Relaxed structures: RbCaH3

In RbCaH3, a fraction x of the Rb atoms was replaced by Cs. Every composition used one cell of 10 atoms with 2 of these sites, and the atoms and the lattice relaxed.

RbCaH3 (Pm-3m), relaxed in LDA (GPAW):
{"group": "Pm-3m", "cell": {"a": 4.401}, "sites": [["Ca", "1b", 0.5, 0.5, 0.5], ["H", "3c", 0, 0.5, 0.5], ["Rb", "1a", 0, 0, 0]]}

RbCaH3 (Pm-3m), relaxed in r2SCAN-L (VASP):
{"group": "Pm-3m", "cell": {"a": 4.482}, "sites": [["Ca", "1b", 0.5, 0.5, 0.5], ["H", "3c", 0, 0.5, 0.5], ["Rb", "1a", 0, 0, 0]]}

RbCaH3 (Pm-3m), relaxed in HSEsol (VASP):
{"group": "Pm-3m", "cell": {"a": 4.477}, "sites": [["Ca", "1b", 0.5, 0.5, 0.5], ["H", "3c", 0, 0.5, 0.5], ["Rb", "1a", 0, 0, 0]]}

RbCaH3 (Pm-3m), relaxed in vdW-DF (SIESTA):
{"group": "Pm-3m", "cell": {"a": 4.587}, "sites": [["Ca", "1b", 0.5, 0.5, 0.5], ["H", "3c", 0, 0.5, 0.5], ["Rb", "1a", 0, 0, 0]]}

CsRbCa2H6 (Fm-3m), relaxed in PBEsol (Quantum ESPRESSO):
{"group": "Fm-3m", "cell": {"a": 9.01}, "sites": [["Ca", "8c", 0.25, 0.25, 0.25], ["Cs", "4a", 0, 0, 0], ["H", "24d", 0, 0.25, 0.25], ["Rb", "4b", 0, 0, 0.5]]}

CsRbCa2H6 (Fm-3m), relaxed in r2SCAN (VASP):
{"group": "Fm-3m", "cell": {"a": 9.129}, "sites": [["Ca", "8c", 0.25, 0.25, 0.25], ["Cs", "4a", 0, 0, 0], ["H", "24d", 0, 0.25, 0.25], ["Rb", "4b", 0, 0, 0.5]]}

CsRbCa2H6 (Fm-3m), relaxed in LDA (GPAW):
{"group": "Fm-3m", "cell": {"a": 8.878}, "sites": [["Ca", "8c", 0.25, 0.25, 0.25], ["Cs", "4a", 0, 0, 0], ["H", "24d", 0, 0.25, 0.25], ["Rb", "4b", 0, 0, 0.5]]}

CsRbCa2H6 (Fm-3m), relaxed in r2SCAN-L (VASP):
{"group": "Fm-3m", "cell": {"a": 9.057}, "sites": [["Ca", "8c", 0.25, 0.25, 0.25], ["Cs", "4a", 0, 0, 0], ["H", "24d", 0, 0.25, 0.25], ["Rb", "4b", 0, 0, 0.5]]}

CsRbCa2H6 (Fm-3m), relaxed in HSEsol (VASP):
{"group": "Fm-3m", "cell": {"a": 9.032}, "sites": [["Ca", "8c", 0.25, 0.25, 0.25], ["Cs", "4a", 0, 0, 0], ["H", "24d", 0, 0.25, 0.25], ["Rb", "4b", 0, 0, 0.5]]}

CsRbCa2H6 (Fm-3m), relaxed in vdW-DF (SIESTA):
{"group": "Fm-3m", "cell": {"a": 9.274}, "sites": [["Ca", "8c", 0.25, 0.25, 0.25], ["Cs", "4a", 0, 0, 0], ["H", "24d", 0, 0.25, 0.25], ["Rb", "4b", 0, 0, 0.5]]}

CsCaH3 (Pm-3m), relaxed in HSE06 (VASP):
{"group": "Pm-3m", "cell": {"a": 4.613}, "sites": [["Ca", "1b", 0.5, 0.5, 0.5], ["Cs", "1a", 0, 0, 0], ["H", "3c", 0, 0.5, 0.5]]}

CsCaH3 (Pm-3m), relaxed in r2SCAN-L (VASP):
{"group": "Pm-3m", "cell": {"a": 4.572}, "sites": [["Ca", "1b", 0.5, 0.5, 0.5], ["Cs", "1a", 0, 0, 0], ["H", "3c", 0, 0.5, 0.5]]}

CsCaH3 (Pm-3m), relaxed in HSEsol (VASP):
{"group": "Pm-3m", "cell": {"a": 4.552}, "sites": [["Ca", "1b", 0.5, 0.5, 0.5], ["Cs", "1a", 0, 0, 0], ["H", "3c", 0, 0.5, 0.5]]}

CsCaH3 (Pm-3m), relaxed in vdW-DF (SIESTA):
{"group": "Pm-3m", "cell": {"a": 4.684}, "sites": [["Ca", "1b", 0.5, 0.5, 0.5], ["Cs", "1a", 0, 0, 0], ["H", "3c", 0, 0.5, 0.5]]}
